Relaxed structures: SnS2

In SnS2, one S atom in 16 (site 1 of 2) was replaced by P, As or Se. All runs used one cell of 24 atoms, in which the atoms and the lattice relaxed.

P substituting for S (site 1 of 2) in SnS2 (P63mc), 1 in 16, spin-polarized, relaxed in PBE+D3(BJ) (VASP):
{"group": "P3m1", "cell": {"a": 7.375, "c": 11.333}, "sites": [["P", "1a", 0, 0, 0.7606], ["S", "1b", "1/3", "2/3", 0.2502], ["S", "1c", "2/3", "1/3", 0.5015], ["S", "1c", "2/3", "1/3", 0.9913], ["S", "3d", 0.0047, 0.5024, 0.7569], ["S", "3d", 0.1646, 0.3291, 0.9919], ["S", "3d", 0.1669, 0.3339, 0.4957], ["S", "3d", 0.3354, 0.1677, 0.2524], ["Sn", "1a", 0, 0, 0.1256], ["Sn", "1b", "1/3", "2/3", 0.624], ["Sn", "3d", 0.333, 0.1665, 0.6307], ["Sn", "3d", 0.5007, 0.0014, 0.1214]]}

As substituting for S (site 1 of 2) in SnS2 (P63mc), 1 in 16, spin-polarized, relaxed in PBE+D3(BJ) (VASP):
{"group": "P3m1", "cell": {"a": 7.326, "c": 11.718}, "sites": [["As", "1a", 0, 0, 0.7734], ["S", "1b", "1/3", "2/3", 0.2511], ["S", "1c", "2/3", "1/3", 0.4998], ["S", "1c", "2/3", "1/3", 0.9984], ["S", "3d", 0.0008, 0.5004, 0.751], ["S", "3d", 0.1667, 0.3334, 0.9983], ["S", "3d", 0.169, 0.338, 0.4938], ["S", "3d", 0.3334, 0.1667, 0.2515], ["Sn", "1a", 0, 0, 0.1256], ["Sn", "1b", "1/3", "2/3", 0.6245], ["Sn", "3d", 0.3292, 0.1646, 0.6226], ["Sn", "3d", 0.5002, 0.0004, 0.1253]]}

Se substituting for S (site 1 of 2) in SnS2 (P63mc), 1 in 16, relaxed in PBE+D3(BJ) (VASP):
{"group": "P3m1", "cell": {"a": 7.352, "c": 11.692}, "sites": [["S", "1b", "1/3", "2/3", 0.2523], ["S", "1c", "2/3", "1/3", 0.4959], ["S", "1c", "2/3", "1/3", 0.9997], ["S", "3d", 0.1668, 0.3335, 0.4965], ["S", "3d", 0.167, 0.334, 0.9998], ["S", "3d", 0.3331, 0.1665, 0.2522], ["S", "3d", 0.5003, 0.0006, 0.749], ["Se", "1a", 0, 0, 0.7629], ["Sn", "1a", 0, 0, 0.1261], ["Sn", "1b", "1/3", "2/3", 0.6235], ["Sn", "3d", 0.3348, 0.1674, 0.6227], ["Sn", "3d", 0.5001, 0.0002, 0.1263]]}
